Relaxed structures: Ga2AsSb

A uniaxial stress strained Ga2AsSb along [1-100]. Positive strain is tensile. Indices refer to the conventional cell of the ordered crystal (R3m). On the cubic axes of the simpler crystal in which As and Sb aren't told apart, [1-100] is of the type <211>. The atoms and the rest of the lattice relaxed, so that the only stress is the imposed one.

Ga2AsSb (R3m), -1% uniaxial strain along [1-100], relaxed in PBE (VASP):
{"group": "Cm", "cell": {"a": 7.263, "b": 4.249, "c": 7.332, "beta": 109.06}, "sites": [["As", "2a", 0.1242, 0, 0.3743], ["Ga", "2a", 0.0059, 0, 0.0153], ["Ga", "2a", 0.4956, 0, 0.4862], ["Sb", "2a", 0.1243, 0.5, 0.8743]]}

Ga2AsSb (R3m), -2% uniaxial strain along [1-100], relaxed in PBE (VASP):
{"group": "Cm", "cell": {"a": 7.19, "b": 4.264, "c": 7.325, "beta": 108.65}, "sites": [["As", "2a", 0.1236, 0, 0.3741], ["Ga", "2a", 0.0069, 0, 0.0157], ["Ga", "2a", 0.4958, 0, 0.4864], ["Sb", "2a", 0.1237, 0.5, 0.8738]]}

Ga2AsSb (R3m), -3% uniaxial strain along [1-100], relaxed in PBE (VASP):
{"group": "Cm", "cell": {"a": 7.117, "b": 4.279, "c": 7.317, "beta": 108.22}, "sites": [["As", "2a", 0.1228, 0, 0.3739], ["Ga", "2a", 0.0079, 0, 0.0162], ["Ga", "2a", 0.4961, 0, 0.4866], ["Sb", "2a", 0.1231, 0.5, 0.8734]]}

Ga2AsSb (R3m), -3% uniaxial strain along [1-100], other dimensions held, relaxed in PBE (VASP):
{"group": "Cm", "cell": {"a": 7.117, "b": 4.236, "c": 7.315, "beta": 108.92}, "sites": [["As", "2a", 0.1234, 0, 0.374], ["Ga", "2a", 0.0074, 0, 0.0164], ["Ga", "2a", 0.4967, 0, 0.4866], ["Sb", "2a", 0.1225, 0.5, 0.8731]]}
